Crystal record: Pt6SnPb5 (R32)

Pt6SnPb5 was modelled from PtSn (P63/mmc) by replacing 83.3% of the Sn by Pb in an ordered pattern.

How was it computed?
We optimised the atoms and lattice with plane-wave r2SCAN, keeping the symmetry. For comparison we relaxed it with the hybrid HSE06, PBEsol and r2SCAN+SOC.

Computing times, on virtual CPUs of a shared AMD EPYC server
Method | k-points | One run
r2SCAN | 5×5×5 | 1.8 min on 1 CPU
PBEsol | 5×5×5 | 64 s on 1 CPU
r2SCAN+SOC | 5×5×5 | 2 min on 2 CPUs
HSE06 | 5×5×5 | 70 s on 8 CPUs
One run is the wall time to compute the 12-atom cell from scratch, at fixed geometry with those k-points, plus any analysis of its bands, orbitals and charges, which differs between methods.

HSE06 tends to make a metal's bands too wide and its moments too large, so a GGA is often nearer to measurement. The density of states is a broadened average over interpolated bands, and can be 20% or more from the value at the Fermi level itself.

What does the calculation predict?
Property | r2SCAN | HSE06 | PBEsol | r2SCAN+SOC
Formation energy (eV/atom) | −0.363 | −0.429 | −0.279 | −0.285
Volume per atom (Å³) | 21.97 | 21.71 | 21.58 | 21.81
Bulk modulus (GPa) | n/a | n/a | 118 | n/a
Density of states within 0.4 eV of E_F (states/eV per atom) | 0.42 | 0.36 | 0.44 | 0.43
Shear modulus (GPa) | n/a | n/a | 34 | n/a
Debye temperature from elasticity (K) | n/a | n/a | 183 | n/a

It has no band gap in r2SCAN, and the states at the Fermi level are mainly Pb p and Pt d. It has none in HSE06 either. The machine-learned potential MACE-MPA-0 disagrees on the bulk modulus, giving 88 GPa.

What is known of its stability?
At 0 K, r2SCAN finds no imaginary vibration at the zone centre.

Where are the atoms?
{"space_group": "R32 (No. 155, hexagonal axes)", "abc_angstrom": [7.43, 7.43, 16.541], "angles": [90, 90, 120], "sites": [["Pb", "9d", 0, 0.6698, 0], ["Pb", "6c", 0, 0, 0.1681], ["Sn", "3b", 0, 0, 0.5], ["Pt", "18f", 0.0134, 0.3457, 0.084]]}